Relaxed structures: Fe7Pd

In Fe7Pd, every Fe atom was replaced by Mn or Ru. Each began in the structure of Fe7Pd, and the atoms and the lattice relaxed within its symmetry.

Fe7Pd (Im-3m), spin-polarized, relaxed in LAK (VASP):
{"group": "Im-3m", "cell": {"a": 5.944}, "sites": [["Fe", "6b", 0, 0, 0.5], ["Fe", "8c", 0.25, 0.25, 0.25], ["Pd", "2a", 0, 0, 0]]}

Fe7Pd (Im-3m), spin-polarized, relaxed in HSEsol (our DFT code):
{"group": "Im-3m", "cell": {"a": 5.815}, "sites": [["Fe", "6b", 0, 0, 0.5], ["Fe", "8c", 0.25, 0.25, 0.25], ["Pd", "2a", 0, 0, 0]]}

Mn7Pd (Im-3m), spin-polarized, unstable to distortion according to a learned potential, relaxed in PBEsol (our DFT code):
{"group": "Im-3m", "cell": {"a": 5.73}, "sites": [["Mn", "6b", 0, 0, 0.5], ["Mn", "8c", 0.25, 0.25, 0.25], ["Pd", "2a", 0, 0, 0]]}

Mn7Pd (Im-3m), spin-polarized, unstable to distortion according to a learned potential, relaxed in LAK (VASP):
{"group": "Im-3m", "cell": {"a": 6.424}, "sites": [["Mn", "6b", 0, 0, 0.5], ["Mn", "8c", 0.25, 0.25, 0.25], ["Pd", "2a", 0, 0, 0]]}

Mn7Pd (Im-3m), spin-polarized, unstable to distortion according to a learned potential, relaxed in HSEsol (our DFT code):
{"group": "Im-3m", "cell": {"a": 6.39}, "sites": [["Mn", "6b", 0, 0, 0.5], ["Mn", "8c", 0.25, 0.25, 0.25], ["Pd", "2a", 0, 0, 0]]}

Mn7Pd (Im-3m), spin-polarized, unstable to distortion according to a learned potential, relaxed in HSE06 (our DFT code):
{"group": "Im-3m", "cell": {"a": 6.479}, "sites": [["Mn", "6b", 0, 0, 0.5], ["Mn", "8c", 0.25, 0.25, 0.25], ["Pd", "2a", 0, 0, 0]]}

Ru7Pd (Im-3m), unstable to distortion according to a learned potential, relaxed in PBEsol (our DFT code):
{"group": "Im-3m", "cell": {"a": 6.053}, "sites": [["Pd", "2a", 0, 0, 0], ["Ru", "6b", 0, 0, 0.5], ["Ru", "8c", 0.25, 0.25, 0.25]]}

Ru7Pd (Im-3m), unstable to distortion according to a learned potential, relaxed in LAK (VASP):
{"group": "Im-3m", "cell": {"a": 6.18}, "sites": [["Pd", "2a", 0, 0, 0], ["Ru", "6b", 0, 0, 0.5], ["Ru", "8c", 0.25, 0.25, 0.25]]}

Ru7Pd (Im-3m), unstable to distortion according to a learned potential, relaxed in HSEsol (our DFT code):
{"group": "Im-3m", "cell": {"a": 6.0}, "sites": [["Pd", "2a", 0, 0, 0], ["Ru", "6b", 0, 0, 0.5], ["Ru", "8c", 0.25, 0.25, 0.25]]}

Ru7Pd (Im-3m), unstable to distortion according to a learned potential, relaxed in HSE06 (our DFT code):
{"group": "Im-3m", "cell": {"a": 6.041}, "sites": [["Pd", "2a", 0, 0, 0], ["Ru", "6b", 0, 0, 0.5], ["Ru", "8c", 0.25, 0.25, 0.25]]}

Ru7Pd (Im-3m), held on the lattice of Fe7Pd, relaxed in r2SCAN (our DFT code):
{"group": "Im-3m", "cell": {"a": 5.814}, "sites": [["Pd", "2a", 0, 0, 0], ["Ru", "6b", 0, 0, 0.5], ["Ru", "8c", 0.25, 0.25, 0.25]]}

Ru7Pd (Im-3m), held on the lattice of Fe7Pd, relaxed in PBEsol (our DFT code):
{"group": "Im-3m", "cell": {"a": 5.738}, "sites": [["Pd", "2a", 0, 0, 0], ["Ru", "6b", 0, 0, 0.5], ["Ru", "8c", 0.25, 0.25, 0.25]]}

Ru7Pd (Im-3m), held on the lattice of Fe7Pd, relaxed in LAK (VASP):
{"group": "Im-3m", "cell": {"a": 5.944}, "sites": [["Pd", "2a", 0, 0, 0], ["Ru", "6b", 0, 0, 0.5], ["Ru", "8c", 0.25, 0.25, 0.25]]}

Ru7Pd (Im-3m), held on the lattice of Fe7Pd, relaxed in HSEsol (our DFT code):
{"group": "Im-3m", "cell": {"a": 5.815}, "sites": [["Pd", "2a", 0, 0, 0], ["Ru", "6b", 0, 0, 0.5], ["Ru", "8c", 0.25, 0.25, 0.25]]}

Ru7Pd (Im-3m), held on the lattice of Fe7Pd, relaxed in HSE06 (our DFT code):
{"group": "Im-3m", "cell": {"a": 5.884}, "sites": [["Pd", "2a", 0, 0, 0], ["Ru", "6b", 0, 0, 0.5], ["Ru", "8c", 0.25, 0.25, 0.25]]}
